Crystal record: Sr2ScMnO5F (Pmmm)

This crystal was built from Sr2GaMnO5F (Pmmm) by replacing Ga by Sc.

How was it computed?
Structure relaxed by PBEsol in our DFT code. Relaxed separately: the machine-learned potential MACE-MPA-0.

Computing times, on virtual CPUs of a shared Intel Xeon (Granite Rapids) server
Method | k-points | One run
PBEsol (our DFT code) | 9×9×5 | 2.4 min on 1 CPU
r2SCAN (VASP) | 9×9×5 | not given
HSEsol (our DFT code) | 5×5×3 | 1.9 min on 6 CPUs
MACE-MPA-0 | n/a | under 1 s on 1 CPU
One run is the wall time to compute the 10-atom cell from scratch, at fixed geometry with those k-points, plus any analysis of its bands, orbitals and charges, which differs between methods.

A machine-learned potential finds that this structure, once disturbed, distorts and gains at least 26 meV per atom. The density of states is a broadened average over interpolated bands, and can be 20% or more from the value at the Fermi level itself. The orbitals' densities at the program's own Fermi level add up to more than the PBEsol density of states. Two such values in three are over 10% too low, and some by half. PBEsol: This metal's phonons change too much with the k-mesh or smearing to give. The formation energy's elemental references include antiferromagnetic fcc Mn. Bulk Sr2ScMnO5F was computed with parallel spins. At its relaxed geometry under PBEsol, the lower of two antiparallel starts ends about 50 meV per magnetic atom lower, so the moment, gap and stability given are not the ground state's.

What does the calculation predict?
Property | Method and value
Formation energy (eV/atom) | PBEsol gives −2.887
Spin moment per atom (μB) | PBEsol gives 0.30
Volume per atom (Å³) | PBEsol gives 12.15, MACE-MPA-0 gives 12.92
Bulk modulus (GPa) | PBEsol gives 147, MACE-MPA-0 gives 122
Density of states at E_F (states/eV per atom) | PBEsol gives 0.12

It has no band gap in PBEsol, and the states at the Fermi level are mainly Mn d and O p.

What is known of its stability?
At 0 K, PBEsol finds it unstable in this magnetic order.

Where are the atoms?
data_Sr2ScMnO5F
_symmetry_space_group_name_H-M 'Pmmm'
_symmetry_Int_Tables_number 47
_cell_length_a 3.935
_cell_length_b 3.943
_cell_length_c 7.832
_cell_angle_alpha 90
_cell_angle_beta 90
_cell_angle_gamma 90
loop_
_atom_site_label
_atom_site_fract_x
_atom_site_fract_y
_atom_site_fract_z
O1 0 0.5 0
O2 0.5 0 0
O3 0 0 0.2357
O4 0 0.5 0.5
F1 0.5 0 0.5
Mn1 0 0 0
Sc1 0 0 0.5
Sr1 0.5 0.5 0.2276